Relaxed structures: Sn2CGe

One point defect at a time was put into Sn2CGe: C-on-Ge antisite; Sn-on-Ge antisite. The perfect cell has 32 atoms. Its lattice was held, and the atoms relaxed.

Sn2CGe (P-4m2), relaxed in PBE (VASP):
{"group": "P-4m2", "cell": {"a": 3.963, "c": 5.756}, "sites": [["C", "1a", 0, 0, 0], ["Ge", "1c", 0.5, 0.5, 0.5], ["Sn", "2g", 0, 0.5, 0.7923]]}

A neutral C-on-Ge antisite in Sn2CGe (P-4m2), 32-atom cell, relaxed in PBE (VASP):
{"group": "I-42m", "cell": {"a": 11.209, "c": 11.511}, "sites": [["C", "2b", 0, 0, 0.5], ["C", "16j", 0.0025, 0.2448, 0.7424], ["Ge", "2a", 0, 0, 0], ["Ge", "4c", 0, 0.5, 0], ["Ge", "8i", 0.2492, 0.2492, 0.4992], ["Sn", "8i", 0.1116, 0.1116, 0.3745], ["Sn", "8i", 0.1253, 0.1253, 0.8511], ["Sn", "16j", 0.1234, 0.3698, 0.1494]]}

A neutral Sn-on-Ge antisite in Sn2CGe (P-4m2), 32-atom cell, relaxed in PBE (VASP):
{"group": "I-42m", "cell": {"a": 11.209, "c": 11.511}, "sites": [["C", "16j", 0.0004, 0.2522, 0.2467], ["Ge", "2a", 0, 0, 0], ["Ge", "4c", 0, 0.5, 0], ["Ge", "8i", 0.2493, 0.2493, 0.5004], ["Sn", "2b", 0, 0, 0.5], ["Sn", "8i", 0.1254, 0.1254, 0.8551], ["Sn", "8i", 0.1297, 0.1297, 0.3449], ["Sn", "16j", 0.1229, 0.3743, 0.6452]]}
